Trigonal TlLaTe2 from first principles

TlLaTe2 was built from KLaTe2 (R3m) by replacing K by Tl.

Structure relaxed by r2SCAN in the program VASP. Also run on that structure: the hybrid HSE06 (VASP).

Computing times, on virtual CPUs of a shared Intel Xeon server
Method | k-points | One run
r2SCAN (VASP) | 8×8×8 | 4.2 min on 1 CPU
MS2 (VASP) | 8×8×8 | 4.9 min on 1 CPU
PBE0 (VASP) | 5×5×5 | 4.3 min on 12 CPUs
HSE06 (VASP) | 5×5×5 | 4.2 min on 12 CPUs
One run is the wall time to compute the 4-atom cell from scratch, at fixed geometry with those k-points, plus any analysis of its bands, orbitals and charges, which differs between methods.

Spin-orbit coupling is left out of the properties listed below, though the crystal holds Te and Tl. For the thermal conductivity, force constants were fitted to randomly displaced supercells, with k-meshes of their own, for the phonons' Boltzmann equation with three-phonon, four-phonon and isotope scattering. The crystal is perfect, ordered and at its 0 K volume, and conduction and scattering by electrons are left out. With r2SCAN or PBEsol, half of about 90 measured crystals came within a fifth and nine in ten within a factor of 2, not counting the softest and most anharmonic, for which no value is given. Heat that tunnels between modes is added, by Wigner's formula. Where no program gave Born charges under r2SCAN, PBEsol's were used, which in eleven tests changed a value by up to 4%. Where vibrations are sensitive to thermal motion, as here, PBEsol has typically come out a sixth too low. A random alloy can conduct several times less than an ordered one, and tens of times less if its masses differ widely. A learned potential lacks long-range dipole forces, and is typically 10 to 25% from DFT.

The crystal is trigonal (R3m). Its primitive cell in fractional coordinates:
a, b, c = 4.649, 4.649, 8.723 Å; α, β, γ = 105.45°, 90°, 120°
Tl 0.9992 0.9985 0.9977
Te 0.5765 0.153 0.7294
Te 0.7636 0.5272 0.2908
La 0.1693 0.3386 0.5079

Property | r2SCAN | HSE06
Band gap (eV) | 1.39 | 1.52
Formation energy (eV/atom) | −1.331 | n/a
Volume per atom (Å³) | 38.83 | n/a
Mean lattice thermal conductivity at 300 K (W/(m K)) | 0.59 | n/a

In r2SCAN the gap is indirect; the valence edge is mainly Te p and Tl s; the conduction edge is mainly La d. PBE0 typically makes a semiconductor's gap 0.5 eV too wide. The hybrid PBE0 in the program VASP disagrees on the band gap, giving 2.15 eV. Local-orbital WC in the program SIESTA disagrees on the band gap, giving 0.80 eV.

At 0 K, r2SCAN finds no imaginary vibration at the zone centre.